Lu2MnIr4As3 (P-4m2)

Lu2MnIr4As3 was built from La2MnIr4As3 (P-4m2) by replacing La by Lu.

Method
PBEsol: plane-wave DFT (our DFT code), gave the structure
HSE06: hybrid DFT (our DFT code), at the PBEsol geometry
SevenNet-l3i5: machine-learned potential, relaxed for itself
MGGAC: meta-GGA DFT (VASP), at the PBEsol geometry

Computing times, on virtual CPUs of a shared AMD EPYC server
Method | k-points | One run
PBEsol (our DFT code) | 8×8×3 | 2.6 min on 2 CPUs
MGGAC (VASP) | 8×8×3 | not given
r2SCAN (our DFT code) | 8×8×3 | 80 s on 4 CPUs
HSE06 (our DFT code) | 8×8×3 | 3.7 min on 12 CPUs
SevenNet-l3i5 | n/a | under 1 s on 1 CPU
PBEsol+DMFT (w2dynamics) | 8×8×4 | not given
One run is the wall time to compute the 10-atom cell from scratch, at fixed geometry with those k-points, plus any analysis of its bands, orbitals and charges, which differs between methods. DMFT's k-points and times are for primitive cells, which can have fewer atoms, and one run covers its bands and all the iterations of its loop.

The formation energy's elemental references include antiferromagnetic fcc Mn. HSE06 tends to make a metal's bands too wide and its moments too large, so a GGA is often nearer to measurement. MGGAC is a meta-GGA whose exchange comes from a model hole and depends on the kinetic energy density alone. The density of states is a broadened average over interpolated bands, and can be 20% or more from the value at the Fermi level itself. Bulk Lu2MnIr4As3 was computed with parallel spins. At its relaxed geometry under PBEsol, the lower of two antiparallel starts ends about 170 meV per magnetic atom lower, so the moment, gap and stability given are not the ground state's.

Structure
The crystal is tetragonal (P-4m2). Its primitive cell in POSCAR format:
Lu2MnIr4As3
1.0
4.0429 0 0
0 4.0429 0
0 0 10.2636
Mn As Lu Ir
1 3 2 4
Direct
0 0 0
0.5 0.5 0
0 0.5 0.6405
0.5 0 0.3595
0 0.5 0.2507
0.5 0 0.7493
0.5 0.5 0.5
0 0 0.5
0 0.5 0.8687
0.5 0 0.1313

Properties
Property | Method and value
Formation energy (eV/atom) | PBEsol gives −0.599, SevenNet-l3i5 gives −0.670
Spin moment per atom (μB) | PBEsol gives 0.18, HSE06 gives 0.38, MGGAC gives 0.34
Volume per atom (Å³) | PBEsol gives 16.78, SevenNet-l3i5 gives 17.49
Bulk modulus (GPa) | SevenNet-l3i5 gives 150
Density of states at E_F (states/eV per atom) | PBEsol gives 0.51, HSE06 gives 0.32, MGGAC gives 0.42

It has no band gap in PBEsol. It has none in HSE06 either. Dynamical mean-field theory (PBEsol+DMFT in w2dynamics; U = 6 eV and J = 0.76 eV on Mn d; a static U of 2 eV on As p; no 4f states) describes the paramagnet at 600 K. Such results depend on U and J, and some true Mott insulators stay metals. The paramagnet is a bad metal, in which d electrons of Mn scatter too strongly to form quasiparticles, so it has no mass enhancement. It has unscreened d moments of up to 2.8 μB.

Stability
At 0 K, SevenNet-l3i5 finds it unstable, with imaginary vibration in a supercell of 40 atoms (down to 26i cm⁻¹).